Cr6MoO12 (R-3)

The starting structure is that of Sc6ReO12 (R-3), with Sc replaced by Cr, and Re replaced by Mo.

Method
VASP relaxed the atoms and the lattice in PBE+U, with PBE PAW potentials (O, Cr_pv, Mo_pv), a 520 eV cutoff, Gaussian smearing of 0.05 eV, U = 3.7 eV on Cr d, U = 4.38 eV on Mo d and 4×4×4 k-points along the computed cell's own vectors. r2SCAN was run once at that geometry, with no U, from the same starting spins. Its potential for Cr has the 3p shell in the core. The spins are collinear and spin–orbit coupling is left out, so no moment has an orbital part. An atom's moment is the part within a sphere round it, so the atoms' moments needn't add up to the cell's. In a test, such moments on V to Ni lay typically 0.2 to 0.4 μB from measured ordered moments. In a test, a search of spin orders like the one below ended with antiparallel spins for three in four known antiferromagnets, and with parallel ones for seven in eight ferromagnets.

Computing times, on virtual CPUs of a shared Intel Xeon server
Method | k-points | Work | Runs | Total CPU time
PBE+U (VASP) | 4×4×4 | 1 cell of 19 atoms, relaxed | 4 | 50 min
r2SCAN (VASP) | 4×4×4 | 1 cell of 19 atoms, fixed geometry | 1 | 18 min
A total includes any relaxation, mostly from another method's geometry, and further runs for band edges, spin states, other properties or references, whose cells and meshes can differ.

The PBE+U formation energy is against the pure elements, each relaxed by the same method but with no U on Cr or Mo. It includes the fitted corrections of Wang et al. (2021) that the Materials Project uses: −0.687 eV for each O, −1.999 eV for each Cr and −3.202 eV for each Mo. In a test on known compounds, such values lay typically 0.05 eV per atom from measured enthalpies, and over 0.18 in one case of ten. It doesn't show whether the crystal is stable against other compounds.

Results
Property | Method and value
Net spin moment of the 19-atom cell | PBE+U gives 18.00 μB, r2SCAN gives 17.98 μB
Formation energy | PBE+U gives −2.160 eV/atom
Volume | PBE+U gives 10.52 Å³ per atom

In PBE+U the state given has parallel spins, and a gap at the computed k-points. Its spins started with sizes of 4 μB on Cr and 1 μB on Mo. The crystal was first relaxed from a start with parallel spins, and two other patterns of signs were then tried at that geometry. The first state is the one given. The nearest other had antiparallel spins that cancel, and lay 6 meV per atom of Cr above it. So small a difference leaves the true order open. The relaxation kept the symmetry of the atoms and their starting spins. Any distortions of under 0.02 Å were then averaged out.

Structure
The crystal is trigonal, R-3 (No. 148, hexagonal axes), with a = 9.143 Å, c = 8.284 Å. These and the sites are of the conventional cell, and the computed one has 19 atoms.

Element | Site | Position | Spin moment in PBE+U (μB) | Spin moment in r2SCAN (μB)
O | 18f | 0.0160, 0.2094, 0.3886 | −0.08 | −0.05
O | 18f | 0.1762, 0.1789, 0.1258 | −0.03 | −0.01
Cr | 18f | 0.3127, 0.4271, 0.0312 | 2.98 | 2.92
Mo | 3a | 0, 0, 0 | 0.20 | 0.27